Crystal record: NbMn3Ag2C (Fd-3m)

The starting structure is that of Nb4Zn2C (Fd-3m), with the Nb on one of its sites replaced by Mn, and Zn replaced by Ag.

VASP relaxed the atoms and the lattice in PBE, with PBE PAW potentials (C, Mn_pv, Nb_pv, Ag), a 520 eV cutoff, Gaussian smearing of 0.1 eV and 4×4×4 k-points along the computed cell's own vectors. The spins are collinear and spin–orbit coupling is left out, so no moment has an orbital part. An atom's moment is the part within a sphere round it, so the atoms' moments needn't add up to the cell's. In a test, such moments on V to Ni lay typically 0.2 to 0.4 μB from measured ordered moments. In a test, a search of spin orders like the one below ended with antiparallel spins for three in four known antiferromagnets, and with parallel ones for seven in eight ferromagnets.

Computing times, on virtual CPUs of a shared Intel Xeon server
Method | k-points | Work | Runs | Total CPU time
PBE (VASP) | 4×4×4 | 1 cell of 28 atoms, relaxed | 5 | 11 h
A total includes any relaxation, mostly from another method's geometry, and further runs for band edges, spin states, other properties or references, whose cells and meshes can differ.

A machine-learned potential finds that the relaxed structure, once disturbed, distorts and gains about 276 meV per atom or more. The PBE formation energy is against the pure elements, each relaxed by the same method, and has no fitted corrections. In a test on known compounds, such values lay typically 0.05 eV per atom from measured enthalpies, and over 0.18 in one case of ten.

The crystal is cubic, Fd-3m (No. 227, origin choice 1), with a = 11.761 Å. These and the sites are of the conventional cell, and the computed one has 28 atoms.

Element | Site | Position | Spin moment in PBE (μB)
C | 16c | 0.1250, 0.1250, 0.1250 | −0.26
Mn | 48f | 0, 0, 0.1818 | 3.12
Nb | 16d | 0.1250, 0.1250, 0.6250 | −0.80
Ag | 32e | 0.0938, 0.0938, 0.4062 | −0.03

Net spin moment of the 28-atom cell: PBE gives 33.15 μB
Formation energy: PBE gives 0.591 eV/atom
Volume: PBE gives 14.52 Å³ per atom

In PBE the state given has antiparallel spins that don't cancel, and no gap or one of under 0.1 eV. Its spins started with sizes of 4 μB on Mn. The crystal was first relaxed from a start with parallel spins, and two other patterns of signs were then tried at that geometry. The first state is the one given. The nearest other had antiparallel spins that don't cancel, with a net moment of 27.94 μB for this cell, and lay 11 meV per atom of Mn above it. An order that wasn't tried may lie lower. The relaxation kept the symmetry of the atoms and their starting spins. Any distortions of under 0.02 Å were then averaged out.

As the formation energy is positive, the crystal is unstable against its elements in this method.